Relaxed structures: CaLa2CrO6

In CaLa2CrO6, one Cr atom in 4 was replaced by Al, V or W. All runs used one cell of 40 atoms, in which the atoms and the lattice relaxed.

CaLa2CrO6 (R-3), spin-polarized, relaxed in r2SCAN:
{"group": "R-3", "cell": {"a": 5.799, "c": 13.518}, "sites": [["Ca", "3a", 0, 0, 0], ["Cr", "3b", 0, 0, 0.5], ["La", "6c", 0, 0, 0.2581], ["O", "18f", 0.0379, 0.6103, 0.248]]}

Al substituting for Cr in CaLa2CrO6 (R-3), 1 in 4, spin-polarized, relaxed in r2SCAN:
{"group": "R-3", "cell": {"a": 11.56, "c": 13.542}, "sites": [["Al", "3b", 0, 0, 0.5], ["Ca", "3a", 0, 0, 0], ["Ca", "9e", 0, 0.5, 0], ["Cr", "9d", 0, 0.5, 0.5], ["La", "6c", 0, 0, 0.2651], ["La", "18f", 0.004, 0.5045, 0.2547], ["O", "18f", 0.0141, 0.7111, 0.7595], ["O", "18f", 0.0225, 0.2156, 0.7471], ["O", "18f", 0.0273, 0.1483, 0.4189], ["O", "18f", 0.055, 0.8657, 0.9151]]}

Al substituting for Cr in CaLa2CrO6 (R-3), 1 in 4, spin-polarized, relaxed in PBEsol:
{"group": "R-3", "cell": {"a": 11.517, "c": 13.385}, "sites": [["Al", "3b", 0, 0, 0.5], ["Ca", "3a", 0, 0, 0], ["Ca", "9e", 0, 0.5, 0], ["Cr", "9d", 0, 0.5, 0.5], ["La", "6c", 0, 0, 0.2654], ["La", "18f", 0.0022, 0.5033, 0.2566], ["O", "18f", 0.016, 0.7118, 0.7565], ["O", "18f", 0.0227, 0.2162, 0.7491], ["O", "18f", 0.0261, 0.1478, 0.4172], ["O", "18f", 0.052, 0.8637, 0.9158]]}

V substituting for Cr in CaLa2CrO6 (R-3), 1 in 4, spin-polarized, relaxed in r2SCAN:
{"group": "R-3", "cell": {"a": 11.611, "c": 13.574}, "sites": [["Ca", "3a", 0, 0, 0], ["Ca", "9e", 0, 0.5, 0], ["Cr", "9d", 0, 0.5, 0.5], ["La", "6c", 0, 0, 0.2503], ["La", "18f", 0.0002, 0.5008, 0.7388], ["O", "18f", 0.0191, 0.2135, 0.7519], ["O", "18f", 0.0202, 0.7121, 0.7469], ["O", "18f", 0.0305, 0.1451, 0.4202], ["O", "18f", 0.0437, 0.8613, 0.9121], ["V", "3b", 0, 0, 0.5]]}

V substituting for Cr in CaLa2CrO6 (R-3), 1 in 4, spin-polarized, relaxed in PBEsol:
{"group": "R-3", "cell": {"a": 11.56, "c": 13.406}, "sites": [["Ca", "3a", 0, 0, 0], ["Ca", "9e", 0, 0.5, 0], ["Cr", "9d", 0, 0.5, 0.5], ["La", "6c", 0, 0, 0.253], ["La", "18f", 0.0012, 0.5013, 0.738], ["O", "18f", 0.0186, 0.2125, 0.7509], ["O", "18f", 0.0203, 0.7133, 0.749], ["O", "18f", 0.0279, 0.1449, 0.419], ["O", "18f", 0.0447, 0.8608, 0.9143], ["V", "3b", 0, 0, 0.5]]}

W substituting for Cr in CaLa2CrO6 (R-3), 1 in 4, spin-polarized, relaxed in r2SCAN:
{"group": "R-3", "cell": {"a": 11.686, "c": 13.73}, "sites": [["Ca", "3a", 0, 0, 0], ["Ca", "9e", 0, 0.5, 0], ["Cr", "9d", 0, 0.5, 0.5], ["La", "6c", 0, 0, 0.2397], ["La", "18f", 0.0059, 0.5062, 0.734], ["O", "18f", 0.0163, 0.2103, 0.7524], ["O", "18f", 0.0231, 0.7141, 0.7455], ["O", "18f", 0.0276, 0.1461, 0.42], ["O", "18f", 0.0407, 0.8613, 0.9131], ["W", "3b", 0, 0, 0.5]]}

W substituting for Cr in CaLa2CrO6 (R-3), 1 in 4, spin-polarized, relaxed in PBEsol:
{"group": "R-3", "cell": {"a": 11.631, "c": 13.575}, "sites": [["Ca", "3a", 0, 0, 0], ["Ca", "9e", 0, 0.5, 0], ["Cr", "9d", 0, 0.5, 0.5], ["La", "6c", 0, 0, 0.2413], ["La", "18f", 0.0055, 0.5053, 0.7326], ["O", "18f", 0.0177, 0.2105, 0.7506], ["O", "18f", 0.0226, 0.7131, 0.7458], ["O", "18f", 0.0264, 0.1461, 0.4188], ["O", "18f", 0.0422, 0.862, 0.9132], ["W", "3b", 0, 0, 0.5]]}
